RbAsH2 (Imm2)

RbAsH2 was built from CsAsH2 (Cm) by replacing Cs by Rb.

Method
Structure relaxed by PBEsol in the program Quantum ESPRESSO. Also run on that structure: the hybrid HSE06@PBE (GPAW). Relaxed separately: r2SCAN (VASP).

Computing times, on virtual CPUs of a shared Intel Xeon server
Method | k-points | One run
PBEsol (Quantum ESPRESSO) | 6×6×7 | 70 s on 1 CPU
r2SCAN (VASP) | 6×6×7 | not given
HSE06@PBE (GPAW) | 3×3×4 | not given
PBE0 (VASP) | 3×3×4 | not given
RPA@r2SCAN (VASP) | n/a | not given
One run is the wall time to compute the 4-atom cell from scratch, at fixed geometry with those k-points, plus any analysis of its bands, orbitals and charges, which differs between methods. Semilocal runs correct the energies, forces and stresses of PBE0 (VASP) for a coarse k-mesh, and a single run's time leaves them out. The RPA's time for a cell covers about twenty starts of its program, on the primitive cell and several k-meshes, which count as one run.

An atom moved by 1.0 Å as the cell relaxed, so its bonds may not be those that it was built with. The cell's proportions changed by 80% as it relaxed.

Properties
Property | Method and value
Band gap (eV) | PBEsol gives 1.41, HSE06@PBE gives 2.33, r2SCAN gives 2.00
Formation energy (eV/atom) | PBEsol gives −0.213, r2SCAN gives −0.303
Volume per atom (Å³) | PBEsol gives 23.46, r2SCAN gives 24.52
Mean static permittivity | PBEsol gives 6.3

In PBEsol the gap is direct; the valence edge is mainly As p; the conduction edge is mainly Rb s and As s. PBE0 typically makes a semiconductor's gap 0.5 eV too wide. The hybrid PBE0 in the program VASP disagrees on the band gap, giving 3.06 eV. Local-orbital LDA in the program SIESTA disagrees on the volume per atom, giving 21.45 Å³. N12 in the program VASP has no result, as its relaxation didn't settle in 14 steps. The hybrid HSE06 in the program VASP has no result, as its relaxation didn't settle in 14 steps.

Stability
At 0 K, PBEsol finds almost no stiffness against one strain, though local-orbital LDA in the program SIESTA finds no imaginary vibration at the zone centre. The RPA's numerical error is about 5 meV per atom in a crystal with a clear gap and 15 in one without, or at times three times that, so it doesn't resolve smaller differences. In RPA@r2SCAN (VASP), at the PBEsol geometry and so with some strain energy, this crystal's formation energy from the elements is −0.268 eV/atom.

Structure
The crystal is orthorhombic (Imm2). Its primitive cell in fractional coordinates:
a, b, c = 5.155, 5.155, 4.507 Å; α, β, γ = 115.92°, 115.92°, 66.91°
H 0.5726 0.5726 0.8965
H 0.5726 0.5726 0.4047
As 0.4249 0.4249 0.5028
Rb 0.9471 0.9471 0.025